Tetragonal Ni2Cu2Al3In from first principles

This crystal was modelled from NiCuAl2 (P4/mmm; itself made from NiAl by substitution) by replacing 25% of the Al by In in an ordered pattern.

How was it computed?
We optimised the atoms and lattice with plane-wave PBE in VASP, keeping the symmetry. For comparison we relaxed it with the machine-learned potential SevenNet-0.

Computing times, on virtual CPUs of a shared server
Method | k-points | One run
PBE (VASP) | 9×9×9 | 3.1 min on 1 CPU
SevenNet-0 | n/a | under 1 s on 1 CPU
One run is the wall time to compute the 8-atom cell from scratch, at fixed geometry with those k-points, plus any analysis of its bands, orbitals and charges, which differs between methods.

The density of states is a broadened average over interpolated bands, and can be 20% or more from the value at the Fermi level itself. The properties listed below are for a state with no moment on Ni.

Where are the atoms?
The crystal is tetragonal (I4mm). Its primitive cell in extended XYZ format, in Å:
8
Lattice="0 4.2216 0 0 0 4.2216 6.1335 -2.1108 -2.1108" pbc="T T T"
In 1.502 2.111 0
Al 1.425 0 2.111
Al 4.711 2.111 0
Al 4.653 0 2.111
Ni 5.983 2.111 2.111
Ni 5.983 0 0
Cu 3.206 2.111 2.111
Cu 3.206 0 0

What does the calculation predict?
Property | PBE | SevenNet-0
Formation energy (eV/atom) | −0.301 | −0.344
Volume per atom (Å³) | 13.66 | 13.79
Density of states within 0.4 eV of E_F (states/eV per atom) | 0.23 | n/a

It has no band gap in PBE.

What is known of its stability?
At 0 K, SevenNet-0 finds it unstable, with imaginary vibration at the zone centre (down to 31i cm⁻¹). Its PBE energy of mixing from NiCuAl2 and NiCuIn2 in the P4/mmm structure is +30 meV/atom.